Tetragonal Ca2ScNbO6 from first principles

Ca2ScNbO6 was modelled from Ca2BiNbO6 (P4/mmm; itself made from SrTiO3 by substitution) by replacing Bi by Sc.

Structure relaxed by PBE in the program VASP. Relaxed separately: the machine-learned potential MACE-MPA-0.

Computing times, on virtual CPUs of a shared server
Method | k-points | One run
PBE (VASP) | 8×8×4 | 2.8 min on 1 CPU
MACE-MPA-0 | n/a | under 1 s on 1 CPU
One run is the wall time to compute the 10-atom cell from scratch, at fixed geometry with those k-points, plus any analysis of its bands, orbitals and charges, which differs between methods.

A machine-learned potential finds that this structure, once disturbed, distorts and gains at least 118 meV per atom.

The crystal is tetragonal (P4/mmm). Its primitive cell in JSON:
{"lattice_angstrom": [[4.0272, 0.0, 0.0], [0.0, 4.0272, 0.0], [0.0, 0.0, 8.1135]], "species": ["O", "O", "O", "O", "O", "O", "Ca", "Ca", "Nb", "Sc"], "fractional": [[0.0, 0.5, 0.0], [0.5, 0.0, 0.0], [0.5, 0.5, 0.7601], [0.0, 0.5, 0.5], [0.5, 0.0, 0.5], [0.5, 0.5, 0.2399], [0.0, 0.0, 0.7108], [0.0, 0.0, 0.2892], [0.5, 0.5, 0.0], [0.5, 0.5, 0.5]]}

Ca has 4 O at 2.64 Å; Sc has 6 O at 2.01 to 2.11 Å; Nb has 6 O at 1.95 to 2.01 Å.

At 0 K, MACE-MPA-0 finds it unstable, with imaginary vibration at the zone centre (down to 170i cm⁻¹).

Method | Band gap (eV) | Formation energy (eV/atom) | Volume per atom (Å³)
PBE | 1.41 | −3.001 | 13.16
MACE-MPA-0 | n/a | −3.080 | 13.29

In PBE the valence edge is mainly O p; the conduction edge is mainly Nb d.